Relaxed structures: Sn3S5Se

Sheets with different numbers of layers were taken from layered Sn3S5Se, stacked as in the bulk. Each sheet stands free in vacuum, and its atoms and in-plane lattice relaxed.

A sheet of Sn3S5Se (Cm), 1 layer, relaxed in PBE+D3(BJ) (VASP):
9
Lattice="9.7524 0.0001 0 -0.6991 3.6258 0 0 0 16.1281" pbc="T T F"
S 4.171 0.804 6.508
S 0.7 2.015 6.527
S 6.97 3.224 6.491
Sn 6.271 1.209 7.968
Sn 2.8 2.42 7.996
Sn 9.036 3.623 7.993
S 4.901 2.825 9.449
S 8.326 1.605 9.458
Se 2.091 0.403 9.641

A sheet of Sn3S5Se (Cm), 2 layers, relaxed in PBE+D3(BJ) (VASP):
18
Lattice="9.7606 0 0 -0.6997 3.629 0 0 0 21.9806" pbc="T T F"
S 4.179 0.806 6.498
S 0.692 2.015 6.516
S 6.97 3.226 6.493
Sn 6.274 1.21 7.972
Sn 2.8 2.422 7.976
Sn 9.039 3.625 7.986
S 4.898 2.826 9.442
S 8.333 1.607 9.454
Se 2.091 0.403 9.616
S 4.194 0.809 12.349
S 0.675 2.012 12.379
S 6.977 3.227 12.39
Sn 2.79 2.42 13.821
Sn 0.009 0.002 13.868
Sn 6.258 1.207 13.851
S 2.123 0.409 15.303
S 4.843 2.816 15.312
Se 8.36 1.612 15.509
